Relaxed structures: CaGe2O5

In CaGe2O5, one Ge atom in 8 (site 3 of 3) was replaced by Cu, Zn or As. All runs used one cell of 32 atoms, in which the atoms and the lattice relaxed.

Cu substituting for Ge (site 3 of 3) in CaGe2O5 (P-1), 1 in 8, spin-polarized, relaxed in r2SCAN:
32
Lattice="3.7917 5.2986 -0.0096 3.0189 -3.0084 -6.314 -4.0031 2.331 -6.3636" pbc="T T T"
O 2.954 3.704 -11.113
O 1.383 1.765 -10.041
Ge 2.102 3.429 -9.513
O -0.934 -0.173 -9.066
O 3.788 2.631 -8.953
Cu -1.402 1.226 -8.01
Ge 3.977 1.195 -7.974
O 1.263 3.245 -7.902
Ca 0.971 -0.78 -7.766
Ca -0.626 4.533 -7.809
O 2.494 0.901 -7.076
O 0.849 6.24 -7.073
O 5.227 1.202 -6.725
O -0.153 1.203 -6.645
Ge 1.426 2.322 -6.343
O -2.425 3.437 -5.943
O 2.996 3.382 -5.929
O 1.928 -1.602 -5.577
O 0.33 3.731 -5.612
Ca 1.848 5.439 -4.971
Ca 3.426 0.068 -4.869
O 1.516 1.361 -4.793
Ge -1.15 3.416 -4.723
Ge 4.25 3.395 -4.676
O 4.421 1.946 -3.712
O -0.984 1.987 -3.73
O 3.74 4.758 -3.708
Ge 0.685 1.146 -3.154
O 2.343 0.372 -2.651
O 1.43 2.852 -2.662
O -0.163 0.958 -1.555
Ge 0.01 0.01 -0.014

Cu substituting for Ge (site 3 of 3) in CaGe2O5 (P-1), 1 in 8, spin-polarized, relaxed in PBEsol:
32
Lattice="3.7731 5.3001 -0.0173 3.0113 -3.0053 -6.3116 -4.0063 2.3571 -6.3811" pbc="T T T"
O 2.951 3.728 -11.131
O 1.339 1.794 -10.059
Ge 2.082 3.45 -9.529
O -0.92 -0.168 -9.058
O 3.776 2.646 -8.977
Cu -1.398 1.249 -8.036
Ge 3.958 1.207 -7.985
O 1.225 3.27 -7.916
Ca 0.946 -0.776 -7.752
Ca -0.65 4.548 -7.815
O 2.464 0.897 -7.094
O 0.817 6.258 -7.105
O 5.193 1.2 -6.704
O -0.181 1.222 -6.632
Ge 1.405 2.333 -6.357
O 2.991 3.397 -5.967
O -2.423 3.476 -5.982
O 1.936 -1.583 -5.566
O 0.331 3.763 -5.619
Ca 1.844 5.471 -5.017
Ca 3.425 0.085 -4.889
O 1.521 1.363 -4.802
Ge -1.16 3.433 -4.734
Ge 4.227 3.402 -4.68
O 4.393 1.948 -3.703
O -1.001 2.002 -3.727
O 3.687 4.773 -3.724
Ge 0.676 1.151 -3.158
O 2.335 0.37 -2.662
O 1.447 2.852 -2.669
O -0.189 0.972 -1.557
Ge 0.014 0.011 -0.016

Cu substituting for Ge (site 3 of 3) in CaGe2O5 (P-1), 1 in 8, spin-polarized, relaxed in HSE06:
32
Lattice="3.8488 5.3171 -0.0257 3.0681 -3.0025 -6.3439 -3.9747 2.2949 -6.3339" pbc="T T T"
O 3.068 3.717 -11.106
O 1.507 1.739 -10.058
Ge 2.196 3.41 -9.53
O -0.909 -0.179 -9.076
O 3.881 2.643 -8.947
Cu -1.385 1.211 -7.967
Ge 4.068 1.2 -7.977
O 1.354 3.23 -7.921
Ca -0.517 4.547 -7.851
Ca 1.076 -0.762 -7.835
O 2.6 0.914 -7.06
O 0.966 6.231 -7.02
O 5.365 1.212 -6.793
O -0.054 1.174 -6.679
Ge 1.509 2.328 -6.346
O -2.43 3.416 -5.889
O 3.035 3.399 -5.914
O 1.938 -1.61 -5.638
O 0.358 3.71 -5.648
Ca 1.884 5.404 -4.909
Ca 3.441 0.041 -4.836
O 1.555 1.364 -4.801
Ge -1.105 3.395 -4.738
Ge 4.339 3.407 -4.726
O -0.943 1.963 -3.751
O 4.499 1.952 -3.771
O 3.857 4.76 -3.734
Ge 0.728 1.142 -3.161
O 1.44 2.862 -2.661
O 2.382 0.388 -2.646
O -0.135 0.94 -1.569
Ge 0.009 0.007 -0.012

Zn substituting for Ge (site 3 of 3) in CaGe2O5 (P-1), 1 in 8, spin-polarized, relaxed in r2SCAN:
32
Lattice="3.8578 5.363 -0.1301 3.1075 -2.9276 -6.3168 -3.9476 2.414 -6.3528" pbc="T T T"
O 3.16 4.011 -11.139
O 1.576 1.962 -10.159
Ge 2.26 3.589 -9.557
O -0.83 -0.155 -9.003
O 3.949 2.77 -9.029
Ge 4.119 1.344 -8.036
Zn -1.404 1.393 -8.018
O 1.379 3.379 -7.985
Ca -0.495 4.694 -7.911
Ca 1.11 -0.649 -7.804
O 2.653 1.03 -7.122
O 0.94 6.366 -7.084
O 5.39 1.358 -6.814
O 0.067 1.28 -6.688
Ge 1.522 2.439 -6.446
O 3.057 3.468 -5.962
O -2.392 3.516 -5.933
O 0.401 3.825 -5.686
O 1.983 -1.532 -5.602
Ca 1.939 5.537 -5.055
Ca 3.495 0.144 -4.885
O 1.513 1.425 -4.878
Ge -1.06 3.476 -4.779
Ge 4.391 3.499 -4.796
O 3.876 4.886 -3.858
O -0.922 2.055 -3.762
O 4.539 2.053 -3.822
Ge 0.754 1.188 -3.142
O 2.406 0.497 -2.747
O 1.466 2.919 -2.728
O -0.134 0.981 -1.571
Ge 0.014 0.006 -0.042

Zn substituting for Ge (site 3 of 3) in CaGe2O5 (P-1), 1 in 8, spin-polarized, relaxed in PBEsol:
32
Lattice="3.798 5.3457 -0.1023 3.0612 -2.9516 -6.2993 -3.9822 2.4415 -6.3848" pbc="T T T"
O 3.065 3.973 -11.149
O 1.432 1.961 -10.154
Ge 2.165 3.581 -9.561
O -0.857 -0.161 -8.976
O 3.854 2.741 -9.04
Zn -1.429 1.394 -8.059
Ge 4.025 1.321 -8.026
O 1.273 3.37 -7.975
Ca -0.603 4.669 -7.883
Ca 1.018 -0.689 -7.75
O 2.54 0.995 -7.129
O 0.828 6.367 -7.127
O -0.052 1.273 -6.654
O 5.26 1.32 -6.745
Ge 1.438 2.419 -6.423
O -2.402 3.545 -5.998
O 3.017 3.458 -5.998
O 0.367 3.847 -5.665
O 1.974 -1.531 -5.563
Ca 1.894 5.568 -5.102
Ca 3.461 0.158 -4.909
O 1.503 1.42 -4.854
Ge -1.114 3.492 -4.775
Ge 4.297 3.478 -4.752
O 4.459 2.033 -3.764
O 3.747 4.877 -3.836
O -0.969 2.073 -3.744
Ge 0.716 1.19 -3.148
O 2.367 0.464 -2.74
O 1.464 2.903 -2.706
O -0.175 0.99 -1.567
Ge 0.012 0.009 -0.033

As substituting for Ge (site 3 of 3) in CaGe2O5 (P-1), 1 in 8, spin-polarized, relaxed in r2SCAN:
32
Lattice="3.7439 5.2814 0.011 2.9335 -2.9887 -6.273 -4.0857 2.3939 -6.4542" pbc="T T T"
O 2.766 3.769 -11.149
O 1.166 1.86 -10.113
Ge 1.926 3.499 -9.537
O 3.613 2.66 -8.98
O -1.074 -0.074 -8.924
Ge 3.852 1.239 -7.976
As -1.415 1.384 -8.023
O 1.095 3.228 -7.924
Ca -0.773 4.565 -7.867
Ca 0.849 -0.802 -7.704
O 0.788 6.285 -7.22
O 2.366 0.917 -7.099
O 5.098 1.232 -6.698
O -0.25 1.091 -6.557
Ge 2.938 -2.969 -6.276
Ge 1.308 2.319 -6.342
O -2.465 3.45 -6.058
O 2.93 3.37 -5.967
O 0.233 3.755 -5.643
O 1.879 -1.57 -5.516
Ca 1.728 5.458 -4.993
Ca 3.362 0.151 -4.915
O 1.492 1.449 -4.776
Ge -1.253 3.458 -4.759
Ge 4.118 3.417 -4.642
O -1.057 2.055 -3.73
O 3.561 4.795 -3.73
O 4.346 1.997 -3.631
Ge 0.608 1.185 -3.201
O 2.22 0.288 -2.775
O 1.406 2.846 -2.639
O -0.171 0.955 -1.558

As substituting for Ge (site 3 of 3) in CaGe2O5 (P-1), 1 in 8, spin-polarized, relaxed in PBEsol:
32
Lattice="3.7366 5.2972 0.0065 2.942 -3.0024 -6.2804 -4.0785 2.4072 -6.454" pbc="T T T"
O 2.794 3.772 -11.161
O 1.153 1.859 -10.126
Ge 1.93 3.502 -9.55
O 3.627 2.669 -8.993
O -1.049 -0.097 -8.927
Ge 3.856 1.241 -7.982
As -1.406 1.379 -8.029
O 1.063 3.23 -7.939
Ca -0.771 4.592 -7.87
Ca 0.854 -0.807 -7.705
O 0.776 6.294 -7.227
O 2.359 0.908 -7.106
O 5.092 1.22 -6.681
O -0.259 1.117 -6.551
Ge 2.947 -2.986 -6.284
Ge 1.314 2.334 -6.349
O -2.447 3.467 -6.092
O 2.939 3.396 -6.001
O 0.252 3.786 -5.641
O 1.899 -1.566 -5.519
Ca 1.732 5.482 -4.993
Ca 3.37 0.152 -4.927
O 1.515 1.447 -4.78
Ge -1.247 3.468 -4.768
Ge 4.12 3.424 -4.653
O -1.063 2.058 -3.728
O 3.555 4.807 -3.733
O 4.334 1.992 -3.64
Ge 0.612 1.194 -3.2
O 2.246 0.318 -2.751
O 1.421 2.86 -2.643
O -0.197 0.961 -1.562

As substituting for Ge (site 3 of 3) in CaGe2O5 (P-1), 1 in 8, spin-polarized, relaxed in HSE06:
32
Lattice="3.7611 5.2867 0.0034 2.9441 -2.9806 -6.2847 -4.0753 2.3849 -6.4533" pbc="T T T"
O 2.797 3.787 -11.156
O 1.207 1.871 -10.143
Ge 1.956 3.505 -9.55
O 3.635 2.664 -8.985
O -1.075 -0.071 -8.91
Ge 3.875 1.247 -7.981
As -1.406 1.384 -8.014
O 1.123 3.22 -7.941
Ca -0.737 4.566 -7.888
Ca 0.875 -0.793 -7.727
O 0.824 6.291 -7.214
O 2.396 0.927 -7.098
O 5.134 1.247 -6.726
O -0.221 1.086 -6.58
Ge 1.327 2.32 -6.352
Ge 2.948 -2.961 -6.287
O -2.462 3.44 -6.046
O 2.944 3.367 -5.969
O 0.244 3.749 -5.663
O 1.88 -1.57 -5.537
Ca 1.743 5.458 -4.994
Ca 3.363 0.153 -4.911
O 1.502 1.464 -4.778
Ge -1.235 3.456 -4.771
Ge 4.143 3.425 -4.666
O 3.593 4.806 -3.761
O 4.372 2.011 -3.651
O -1.039 2.058 -3.741
Ge 0.618 1.183 -3.206
O 2.217 0.275 -2.781
O 1.407 2.841 -2.625
O -0.164 0.943 -1.566
